Crystal record: MgAgCdSn (F-43m)

This crystal was derived from MgAgHgSn (F-43m; itself made from Mg2IrAg by substitution) by replacing Hg by Cd.

Method
We optimised the atoms and lattice with plane-wave PBEsol in GPAW, keeping the symmetry. For comparison we relaxed it with the machine-learned potential PET-OMAD-S.

Computing times, on virtual CPUs of a shared server
Method | k-points | One run
PBEsol (GPAW) | 9×9×9 | 47 s on 2 CPUs
r2SCAN (VASP) | 9×9×9 | not given
PET-OMAD-S | n/a | under 1 s on 1 CPU
One run is the wall time to compute the 4-atom cell from scratch, at fixed geometry with those k-points, plus any analysis of its bands, orbitals and charges, which differs between methods.

A machine-learned potential finds that this structure, once disturbed, distorts and gains at least 67 meV per atom. The density of states is a broadened average over interpolated bands, and can be 20% or more from the value at the Fermi level itself. The Fermi velocity is from interpolated bands, which at times puts it 10 to 20% too low.

Structure
{"space_group": "F-43m (No. 216)", "abc_angstrom": [6.949, 6.949, 6.949], "angles": [90, 90, 90], "sites": [["Mg", "4c", 0.25, 0.25, 0.25], ["Ag", "4b", 0, 0, 0.5], ["Sn", "4d", 0.25, 0.25, 0.75], ["Cd", "4a", 0, 0, 0]]}

Properties
Formation energy (eV/atom): PBEsol gives 0.007, PET-OMAD-S gives −0.020
Volume per atom (Å³): PBEsol gives 20.97, PET-OMAD-S gives 20.86
Density of states at E_F (states/eV per atom): PBEsol gives 0.48
Mean Fermi velocity (10⁵ m/s): PBEsol gives 10.5

It has no band gap in PBEsol.

Stability
At 0 K, PET-OMAD-S finds it unstable against strain.